Relaxed structures: CsRbOsO4

In CsRbOsO4, one Rb atom in 4 was replaced by K, Ca or Ba. All runs used one cell of 28 atoms, in which the atoms and the lattice relaxed.

CsRbOsO4 (I-4), relaxed in SG4 (VASP):
{"group": "I-4", "cell": {"a": 6.674, "c": 8.529}, "sites": [["Cs", "2a", 0, 0, 0], ["O", "8g", 0.167, 0.3065, 0.6867], ["Os", "2d", 0, 0.5, 0.75], ["Rb", "2b", 0, 0, 0.5]]}

CsRbOsO4 (I-4), relaxed in r2SCAN+D3(BJ) (our DFT code):
{"group": "I-4", "cell": {"a": 6.674, "c": 8.259}, "sites": [["Cs", "2a", 0, 0, 0], ["O", "8g", 0.1665, 0.3083, 0.6865], ["Os", "2d", 0, 0.5, 0.75], ["Rb", "2b", 0, 0, 0.5]]}

CsRbOsO4 (I-4), relaxed in CAM-B3LYP (our DFT code):
{"group": "I-4", "cell": {"a": 6.769, "c": 8.485}, "sites": [["Cs", "2a", 0, 0, 0], ["O", "8g", 0.1583, 0.3118, 0.6817], ["Os", "2d", 0, 0.5, 0.75], ["Rb", "2b", 0, 0, 0.5]]}

K substituting for Rb in CsRbOsO4 (I-4), 1 in 4, relaxed in r2SCAN (our DFT code):
{"group": "I-4", "cell": {"a": 9.436, "c": 16.713}, "sites": [["Cs", "4e", 0, 0, 0.2437], ["Cs", "4f", 0, 0.5, 0.0002], ["K", "2b", 0, 0, 0.5], ["O", "8g", 0.0682, 0.7626, 0.901], ["O", "8g", 0.0704, 0.2712, 0.1494], ["O", "8g", 0.0733, 0.26, 0.6611], ["O", "8g", 0.0765, 0.7712, 0.4175], ["Os", "8g", 0.2481, 0.249, 0.6231], ["Rb", "2a", 0, 0, 0], ["Rb", "2c", 0, 0.5, 0.25], ["Rb", "2d", 0, 0.5, 0.75]]}

K substituting for Rb in CsRbOsO4 (I-4), 1 in 4, relaxed in PBEsol (our DFT code):
{"group": "I-4", "cell": {"a": 9.32, "c": 16.775}, "sites": [["Cs", "4e", 0, 0, 0.2421], ["Cs", "4f", 0, 0.5, 0.0005], ["K", "2b", 0, 0, 0.5], ["O", "8g", 0.0656, 0.7625, 0.8998], ["O", "8g", 0.0666, 0.2716, 0.1481], ["O", "8g", 0.0722, 0.2586, 0.662], ["O", "8g", 0.0742, 0.7705, 0.4177], ["Os", "8g", 0.2486, 0.7512, 0.3768], ["Rb", "2a", 0, 0, 0], ["Rb", "2c", 0, 0.5, 0.25], ["Rb", "2d", 0, 0.5, 0.75]]}

K substituting for Rb in CsRbOsO4 (I-4), 1 in 4, relaxed in SG4 (VASP):
{"group": "I-4", "cell": {"a": 9.393, "c": 17.037}, "sites": [["Cs", "4e", 0, 0, 0.2429], ["Cs", "4f", 0, 0.5, 0.0006], ["K", "2b", 0, 0, 0.5], ["O", "8g", 0.0663, 0.7632, 0.9007], ["O", "8g", 0.0675, 0.2717, 0.1492], ["O", "8g", 0.0716, 0.26, 0.6611], ["O", "8g", 0.0736, 0.7709, 0.4163], ["Os", "8g", 0.2486, 0.7514, 0.3766], ["Rb", "2a", 0, 0, 0], ["Rb", "2c", 0, 0.5, 0.25], ["Rb", "2d", 0, 0.5, 0.75]]}

K substituting for Rb in CsRbOsO4 (I-4), 1 in 4, relaxed in r2SCAN+D3(BJ) (our DFT code):
{"group": "I-4", "cell": {"a": 9.389, "c": 16.502}, "sites": [["Cs", "4e", 0, 0, 0.2443], ["Cs", "4f", 0, 0.5, 0.0002], ["K", "2b", 0, 0, 0.5], ["O", "8g", 0.067, 0.7616, 0.9012], ["O", "8g", 0.0701, 0.2698, 0.15], ["O", "8g", 0.0708, 0.26, 0.66], ["O", "8g", 0.0751, 0.7706, 0.417], ["Os", "8g", 0.2475, 0.2492, 0.623], ["Rb", "2a", 0, 0, 0], ["Rb", "2c", 0, 0.5, 0.25], ["Rb", "2d", 0, 0.5, 0.75]]}

K substituting for Rb in CsRbOsO4 (I-4), 1 in 4, relaxed in CAM-B3LYP (our DFT code):
{"group": "I-4", "cell": {"a": 9.521, "c": 16.957}, "sites": [["Cs", "4e", 0, 0, 0.2427], ["Cs", "4f", 0, 0.5, 0.0017], ["K", "2b", 0, 0, 0.5], ["O", "8g", 0.0737, 0.7641, 0.9037], ["O", "8g", 0.0742, 0.2746, 0.1504], ["O", "8g", 0.0791, 0.261, 0.6644], ["O", "8g", 0.0799, 0.7742, 0.4185], ["Os", "8g", 0.2479, 0.7519, 0.3769], ["Rb", "2a", 0, 0, 0], ["Rb", "2c", 0, 0.5, 0.25], ["Rb", "2d", 0, 0.5, 0.75]]}

Ca substituting for Rb in CsRbOsO4 (I-4), 1 in 4, spin-polarized, relaxed in r2SCAN (our DFT code):
{"group": "I-4", "cell": {"a": 9.196, "c": 16.911}, "sites": [["Ca", "2b", 0, 0, 0.5], ["Cs", "4e", 0, 0, 0.2332], ["Cs", "4f", 0, 0.5, 0.0035], ["O", "8g", 0.0534, 0.2491, 0.6573], ["O", "8g", 0.0633, 0.7528, 0.8934], ["O", "8g", 0.0765, 0.7992, 0.4342], ["O", "8g", 0.081, 0.2904, 0.1396], ["Os", "8g", 0.2327, 0.2459, 0.6181], ["Rb", "2a", 0, 0, 0], ["Rb", "2c", 0, 0.5, 0.25], ["Rb", "2d", 0, 0.5, 0.75]]}

Ca substituting for Rb in CsRbOsO4 (I-4), 1 in 4, spin-polarized, relaxed in PBEsol (our DFT code):
{"group": "I-4", "cell": {"a": 9.102, "c": 16.852}, "sites": [["Ca", "2b", 0, 0, 0.5], ["Cs", "4e", 0, 0, 0.2331], ["Cs", "4f", 0, 0.5, 0.0035], ["O", "8g", 0.0528, 0.2483, 0.6583], ["O", "8g", 0.0615, 0.7533, 0.893], ["O", "8g", 0.073, 0.799, 0.4326], ["O", "8g", 0.0773, 0.2905, 0.1385], ["Os", "8g", 0.2336, 0.2455, 0.6184], ["Rb", "2a", 0, 0, 0], ["Rb", "2c", 0, 0.5, 0.25], ["Rb", "2d", 0, 0.5, 0.75]]}

Ca substituting for Rb in CsRbOsO4 (I-4), 1 in 4, spin-polarized, relaxed in r2SCAN+D3(BJ) (our DFT code):
{"group": "I-4", "cell": {"a": 9.139, "c": 16.732}, "sites": [["Ca", "2b", 0, 0, 0.5], ["Cs", "4e", 0, 0, 0.234], ["Cs", "4f", 0, 0.5, 0.0043], ["O", "8g", 0.0501, 0.2494, 0.6558], ["O", "8g", 0.0607, 0.7513, 0.8932], ["O", "8g", 0.0754, 0.7978, 0.4337], ["O", "8g", 0.0806, 0.2876, 0.1406], ["Os", "8g", 0.232, 0.2472, 0.6182], ["Rb", "2a", 0, 0, 0], ["Rb", "2c", 0, 0.5, 0.25], ["Rb", "2d", 0, 0.5, 0.75]]}

Ca substituting for Rb in CsRbOsO4 (I-4), 1 in 4, spin-polarized, relaxed in CAM-B3LYP (our DFT code):
{"group": "I-4", "cell": {"a": 9.302, "c": 17.121}, "sites": [["Ca", "2b", 0, 0, 0.5], ["Cs", "4e", 0, 0, 0.2308], ["Cs", "4f", 0, 0.5, 0.0039], ["O", "8g", 0.0623, 0.2493, 0.6626], ["O", "8g", 0.0706, 0.756, 0.8973], ["O", "8g", 0.0792, 0.8034, 0.4345], ["O", "8g", 0.0845, 0.2965, 0.1391], ["Os", "8g", 0.2333, 0.2431, 0.6181], ["Rb", "2a", 0, 0, 0], ["Rb", "2c", 0, 0.5, 0.25], ["Rb", "2d", 0, 0.5, 0.75]]}

Ba substituting for Rb in CsRbOsO4 (I-4), 1 in 4, spin-polarized, relaxed in r2SCAN (our DFT code):
{"group": "I-4", "cell": {"a": 9.367, "c": 16.627}, "sites": [["Ba", "2b", 0, 0, 0.5], ["Cs", "4e", 0, 0, 0.2412], ["Cs", "4f", 0, 0.5, 0.0037], ["O", "8g", 0.0558, 0.2534, 0.6485], ["O", "8g", 0.067, 0.7556, 0.9022], ["O", "8g", 0.0681, 0.777, 0.4162], ["O", "8g", 0.0797, 0.2737, 0.1533], ["Os", "8g", 0.2406, 0.2488, 0.6213], ["Rb", "2a", 0, 0, 0], ["Rb", "2c", 0, 0.5, 0.25], ["Rb", "2d", 0, 0.5, 0.75]]}

Ba substituting for Rb in CsRbOsO4 (I-4), 1 in 4, spin-polarized, relaxed in PBEsol (our DFT code):
{"group": "I-4", "cell": {"a": 9.256, "c": 16.604}, "sites": [["Ba", "2b", 0, 0, 0.5], ["Cs", "4e", 0, 0, 0.241], ["Cs", "4f", 0, 0.5, 0.0038], ["O", "8g", 0.0544, 0.2528, 0.6494], ["O", "8g", 0.0647, 0.7557, 0.9017], ["O", "8g", 0.0653, 0.7774, 0.416], ["O", "8g", 0.0763, 0.2741, 0.1519], ["Os", "8g", 0.2409, 0.2484, 0.6213], ["Rb", "2a", 0, 0, 0], ["Rb", "2c", 0, 0.5, 0.25], ["Rb", "2d", 0, 0.5, 0.75]]}

Ba substituting for Rb in CsRbOsO4 (I-4), 1 in 4, spin-polarized, relaxed in r2SCAN+D3(BJ) (our DFT code):
{"group": "I-4", "cell": {"a": 9.317, "c": 16.403}, "sites": [["Ba", "2b", 0, 0, 0.5], ["Cs", "4e", 0, 0, 0.2419], ["Cs", "4f", 0, 0.5, 0.0045], ["O", "8g", 0.0536, 0.2538, 0.6469], ["O", "8g", 0.0654, 0.7552, 0.9022], ["O", "8g", 0.0665, 0.7763, 0.4148], ["O", "8g", 0.0792, 0.272, 0.1541], ["Os", "8g", 0.2402, 0.2494, 0.6215], ["Rb", "2a", 0, 0, 0], ["Rb", "2c", 0, 0.5, 0.25], ["Rb", "2d", 0, 0.5, 0.75]]}

Ba substituting for Rb in CsRbOsO4 (I-4), 1 in 4, spin-polarized, relaxed in CAM-B3LYP (our DFT code):
{"group": "I-4", "cell": {"a": 9.47, "c": 16.924}, "sites": [["Ba", "2b", 0, 0, 0.5], ["Cs", "4e", 0, 0, 0.2377], ["Cs", "4f", 0, 0.5, 0.0037], ["O", "8g", 0.0649, 0.2532, 0.6546], ["O", "8g", 0.0713, 0.7586, 0.9031], ["O", "8g", 0.076, 0.778, 0.422], ["O", "8g", 0.0816, 0.2784, 0.1524], ["Os", "8g", 0.2423, 0.2484, 0.6212], ["Rb", "2a", 0, 0, 0], ["Rb", "2c", 0, 0.5, 0.25], ["Rb", "2d", 0, 0.5, 0.75]]}
